Relaxed structures: Pb2ZrTiO6

One point defect at a time was put into Pb2ZrTiO6: Pb vacancy; Ti-on-Pb antisite. The perfect cell has 30 atoms. Its lattice was held, and the atoms relaxed.

A neutral Pb vacancy in Pb2ZrTiO6 (P4mm), 30-atom cell, relaxed in PBE (VASP):
29
Lattice="5.6726 0 4.4328 0 5.6726 4.4328 -5.6726 -5.6726 4.4328" pbc="T T T"
Zr -0.029 0.018 1.809
O -1.474 -1.541 2.221
Pb 2.817 -0.032 3.739
O -0.013 -0.46 4.324
O 2.777 2.808 4.377
O -2.219 -2.885 4.648
Ti 2.842 2.823 6.11
Zr -0.022 -0.055 6.245
O -4.087 -1.418 6.341
O -4.048 -4.366 6.445
Ti -2.768 -2.827 6.393
O 4.116 1.392 6.532
O 1.411 1.438 6.647
O -1.466 1.455 6.584
O 1.349 4.07 6.688
O -1.377 -4.165 6.953
O -1.379 -1.427 6.959
O 1.463 -1.407 6.95
Pb -0.037 2.792 8.016
Pb 2.791 0.136 8.275
Pb -0.066 -2.874 8.416
Pb -2.647 0.161 8.482
O -0.01 0.632 8.953
O 2.253 2.831 9.054
O -1.604 -1.327 10.849
Ti 2.701 2.856 10.765
Zr 0.072 -0.059 10.956
O 1.507 1.51 11.439
O -0.017 -0.08 13.152

A neutral Ti-on-Pb antisite in Pb2ZrTiO6 (P4mm), 30-atom cell, relaxed in PBE (VASP):
30
Lattice="5.6726 0 4.4328 0 5.6726 4.4328 -5.6726 -5.6726 4.4328" pbc="T T T"
Zr 0 -0.086 1.86
O -1.451 -1.46 2.229
O 1.363 1.505 2.461
Ti -0.01 2.839 2.78
Pb 2.745 -0.047 3.954
O 0.071 -0.224 4.341
O -2.961 -2.781 4.583
O 3.072 2.769 4.589
Ti -2.812 -2.813 6.339
Zr 0.003 -0.045 6.286
Ti 2.811 2.806 6.314
O -1.615 -4.276 6.563
O 1.554 4.264 6.6
O -1.583 -1.383 6.654
O 1.533 -1.43 6.675
O 1.508 1.43 6.666
O -1.407 1.482 6.711
O -4.318 -1.501 6.937
O 4.292 1.483 6.886
O 4.292 4.162 6.875
Pb 2.793 -0.098 8.315
Pb -2.749 0.103 8.294
Pb 0.015 2.801 8.256
Pb -0.015 -2.813 8.6
O -0.042 -5.409 8.788
O 0.019 -0.033 8.855
O 2.684 2.888 8.894
Ti 2.82 2.841 10.637
Zr -0.011 0.141 10.852
O 1.582 1.393 11.056
